Computed properties of CaScAu4 (P4/mmm)

The starting structure is a calculated one from the Alexandria database (agm005786530).

We optimised the atoms and lattice with plane-wave r2SCAN in our DFT code, keeping the symmetry. For comparison we relaxed it with PBEsol (our DFT code) and the machine-learned potential SevenNet-l3i5.

Computing times, on virtual CPUs of a shared AMD EPYC server
Method | k-points | One run
r2SCAN (our DFT code) | 10×10×4 | 50 s on 1 CPU
r2SCAN (VASP) | 10×10×4 | not given
PBEsol (our DFT code) | 10×10×4 | 38 s on 1 CPU
TM (VASP) | 10×10×4 | not given
r2SCAN+rVV10+SOC (our DFT code) | 10×10×4 | 60 s on 2 CPUs
HSE06 (our DFT code) | 10×10×4 | 63 s on 6 CPUs
HISS (our DFT code) | 10×10×4 | 77 s on 6 CPUs
SevenNet-l3i5 | n/a | under 1 s on 1 CPU
One run is the wall time to compute the 6-atom cell from scratch, at fixed geometry with those k-points, plus any analysis of its bands, orbitals and charges, which differs between methods.

The density of states is a broadened average over interpolated bands, and can be 20% or more from the value at the Fermi level itself.

The crystal is tetragonal (P4/mmm). Its primitive cell in JSON:
{"lattice_angstrom": [[3.6256, 0.0, 0.0], [0.0, 3.6256, 0.0], [0.0, 0.0, 8.9807]], "species": ["Ca", "Sc", "Au", "Au", "Au", "Au"], "fractional": [[0.0, 0.0, 0.0], [0.5, 0.5, 0.5], [0.0, 0.0, 0.3424], [0.0, 0.0, 0.6576], [0.5, 0.5, 0.1758], [0.5, 0.5, 0.8242]]}

At 0 K, PBEsol finds no imaginary vibration at the zone centre.

Property | Method and value
Formation energy (eV/atom) | r2SCAN gives −0.758, PBEsol gives −0.706, SevenNet-l3i5 gives −0.756
Volume per atom (Å³) | r2SCAN gives 19.68, PBEsol gives 19.07, SevenNet-l3i5 gives 20.22
Bulk modulus (GPa) | PBEsol gives 104, SevenNet-l3i5 gives 81
Density of states at E_F (states/eV per atom) | r2SCAN gives 0.44, PBEsol gives 0.46
Highest phonon at Γ (cm⁻¹) | PBEsol gives 232, SevenNet-l3i5 gives 215

It has no band gap in r2SCAN. It has none in HSE06 or HISS either.